Relaxed structures: BN

One point defect at a time was put into BN: N vacancy; B vacancy. The perfect cell has 48 atoms. Its lattice was held, and the atoms relaxed.

A neutral N vacancy in BN (P63mc), 48-atom cell, spin-polarized, relaxed in PBE:
{"group": "R3", "cell": {"a": 8.849, "c": 12.674}, "sites": [["B", "3a", 0, 0, 0.0086], ["B", "3a", 0, 0, 0.3338], ["B", "3a", 0, 0, 0.665], ["B", "9b", 0.0002, 0.8358, 0.8292], ["B", "9b", 0.0002, 0.3324, 0.8331], ["B", "9b", 0.0003, 0.8322, 0.4993], ["B", "9b", 0.0025, 0.5015, 0.6671], ["B", "9b", 0.165, 0.6673, 0.8343], ["B", "9b", 0.1663, 0.3334, 0.333], ["B", "9b", 0.1679, 0.8321, 0.6663], ["N", "3a", 0, 0, 0.2097], ["N", "3a", 0, 0, 0.541], ["N", "9b", 0.0005, 0.3336, 0.7084], ["N", "9b", 0.0005, 0.8335, 0.7069], ["N", "9b", 0.0056, 0.5023, 0.5423], ["N", "9b", 0.1662, 0.6668, 0.0417], ["N", "9b", 0.1663, 0.667, 0.7106], ["N", "9b", 0.1666, 0.3336, 0.2087], ["N", "9b", 0.1689, 0.3387, 0.5413]]}

A neutral B vacancy in BN (P63mc), 48-atom cell, spin-polarized, relaxed in PBE:
{"group": "R3", "cell": {"a": 8.849, "c": 12.674}, "sites": [["B", "3a", 0, 0, 0.3323], ["B", "3a", 0, 0, 0.6659], ["B", "9b", 0.0001, 0.3331, 0.8336], ["B", "9b", 0.0002, 0.4994, 0], ["B", "9b", 0.0002, 0.8336, 0.5], ["B", "9b", 0.0016, 0.5003, 0.6665], ["B", "9b", 0.1656, 0.6668, 0.8324], ["B", "9b", 0.1664, 0.1664, 0.8343], ["B", "9b", 0.1673, 0.3351, 0.6663], ["N", "3a", 0, 0, 0.2068], ["N", "3a", 0, 0, 0.5416], ["N", "3a", 0, 0, 0.8643], ["N", "9b", 0, 0.8177, 0.0456], ["N", "9b", 0.0005, 0.3337, 0.7088], ["N", "9b", 0.0007, 0.5, 0.5424], ["N", "9b", 0.0011, 0.8349, 0.3751], ["N", "9b", 0.1665, 0.3339, 0.2088], ["N", "9b", 0.1667, 0.8332, 0.5418], ["N", "9b", 0.1668, 0.1658, 0.7077]]}
